Crystal record: TaTiVZrS8 (P2/m)

TaTiVZrS8 was derived from TaV2SnS8 (P2/m; itself made from SnS2 by substitution) by replacing 50% of the V by Ti in an ordered pattern, then replacing Sn by Zr.

How was it computed?
r2SCAN+D3(BJ): meta-GGA DFT (VASP), gave the structure
rev-vdW-DF2: plane-wave DFT (VASP), relaxed for itself
SOGGA11: plane-wave DFT (VASP), at the r2SCAN+D3(BJ) geometry

Computing times, on virtual CPUs of a shared Intel Xeon server
Method | k-points | One run
r2SCAN+D3(BJ) (VASP) | 5×9×3 | not given
r2SCAN+D3(BJ) (GPAW) | 5×9×3 | 11 min on 8 CPUs
rev-vdW-DF2 (VASP) | 5×9×3 | not given
SOGGA11 (VASP) | 5×9×3 | not given
HSE06+D3(BJ) (VASP) | 3×5×2 | not given
PBEsol+DMFT (w2dynamics) | 10×6×4 | not given
One run is the wall time to compute the 12-atom cell from scratch, at fixed geometry with those k-points, plus any analysis of its bands, orbitals and charges, which differs between methods. DMFT's k-points and times are for primitive cells, which can have fewer atoms, and one run covers its bands and all the iterations of its loop.

r2SCAN+D3(BJ) tends to overstate a metal's moments. The formation energy's elemental references include the S8 molecule. SOGGA11 is a GGA of the Minnesota family, which keeps the gradient expansion to second order and was otherwise fitted to molecules. The density of states is a broadened average over interpolated bands, and can be 20% or more from the value at the Fermi level itself. The spins were started parallel, and another order may lie lower.

Where are the atoms?
The crystal is monoclinic (P2/m). Its primitive cell in POSCAR format:
TaTiVZrS8
1.0
6.0196 0 0.0013
0 3.4612 0
0.0041 0 11.5204
S Ti V Zr Ta
8 1 1 1 1
Direct
0.154 0.5 0.1243
0.8335 0.5 0.376
0.1665 0.5 0.624
0.846 0.5 0.8757
0.6804 0 0.1281
0.3355 0 0.3799
0.6645 0 0.6201
0.3196 0 0.8719
0 0 0
0.5 0.5 0.5
0.5 0.5 0
0 0 0.5

What does the calculation predict?
Property | Method and value
Formation energy (eV/atom) | r2SCAN+D3(BJ) gives −1.438, rev-vdW-DF2 gives −1.318
Spin moment per atom (μB) | r2SCAN+D3(BJ) gives 0.16, rev-vdW-DF2 gives 0.13, SOGGA11 gives 0.14
Volume per atom (Å³) | r2SCAN+D3(BJ) gives 20.00, rev-vdW-DF2 gives 19.49
Density of states within 0.4 eV of E_F (states/eV per atom) | r2SCAN+D3(BJ) gives 0.25, rev-vdW-DF2 gives 0.40, SOGGA11 gives 0.39

It has no band gap in r2SCAN+D3(BJ), and the states at the Fermi level are mainly V d and S p. Dynamical mean-field theory (PBEsol+DMFT in w2dynamics; U = 4.9 eV and J = 0.64 eV on V d; a static U of 3 eV on S p) describes the paramagnet at 600 K. Such results depend on U and J, and some true Mott insulators stay metals. The paramagnet is a metal whose quasiparticles are damped, so its mass enhancement is rough. It has a mass enhancement of 3.0 and unscreened d moments of up to 1.7 μB.